Computed properties of W2Mo3S5Se5 (Cm)

The starting structure is that of MoS2 (R3m), with 2/5 of the Mo replaced by W and 1/2 of the S replaced by Se in one ordered arrangement.

Method
Our DFT code relaxed the cell in r2SCAN+D3(BJ), with our DFT code's soft PAW datasets, plane waves to 500 eV, Gaussian smearing of 0.02 eV. That geometry also served for the hybrid HSE06+D3(BJ) (our DFT code). A copy was also relaxed with rVV10 (our DFT code).

Computing times, on virtual CPUs of a shared AMD EPYC server
Method | k-points | One run
r2SCAN+D3(BJ) (our DFT code) | 8×8×8 | 5.3 min on 8 CPUs
r2SCAN+D3(BJ) (VASP) | 8×8×8 | not given
rVV10 (our DFT code) | 8×8×8 | 3.3 min on 6 CPUs
r2SCAN+rVV10 (our DFT code) | 8×8×8 | 2.5 min on 4 CPUs
HSE06+D3(BJ) (our DFT code) | 4×4×4 | 86 s on 4 CPUs
One run is the wall time to compute the 15-atom cell from scratch, at fixed geometry with those k-points, plus any analysis of its bands, orbitals and charges, which differs between methods.

Spin-orbit coupling is left out of the properties listed below, though the crystal holds W. The formation energy's elemental references include the S8 molecule.

Structure
The crystal is monoclinic (Cm). Its primitive cell in POSCAR format:
W2Mo3S5Se5
1.0
0 -3.2354 0
-6.4439 1.6177 -0.025
-1.9571 -1.6177 -13.8583
S Se Mo W
5 5 3 2
Direct
0.9427 0.7675 0.8822
0.5336 0.7531 0.686
0.7945 0.237 0.648
0.3862 0.2268 0.4544
0.346 0.7698 0.0778
0.2138 0.2725 0.8449
0.117 0.722 0.4881
0.7269 0.7357 0.2819
0.002 0.2578 0.2537
0.6122 0.2732 0.0488
0.6027 0.0036 0.7982
0.7926 0.9892 0.4039
0.4011 0.0009 0.1987
0.0062 0.0094 0.997
0.1943 0.9913 0.6027

Properties
Method | Band gap (eV) | Formation energy (eV/atom) | Volume per atom (Å³) | Harmonic-mean hole mass (m_e)
r2SCAN+D3(BJ) | 1.02 | −0.871 | 19.25 | 0.80
HSE06+D3(BJ) | 1.42 | n/a | n/a | n/a
rVV10 | 0.83 | −0.744 | 19.96 | 0.84

In r2SCAN+D3(BJ) the gap is indirect; the valence edge is mainly Mo d and W d.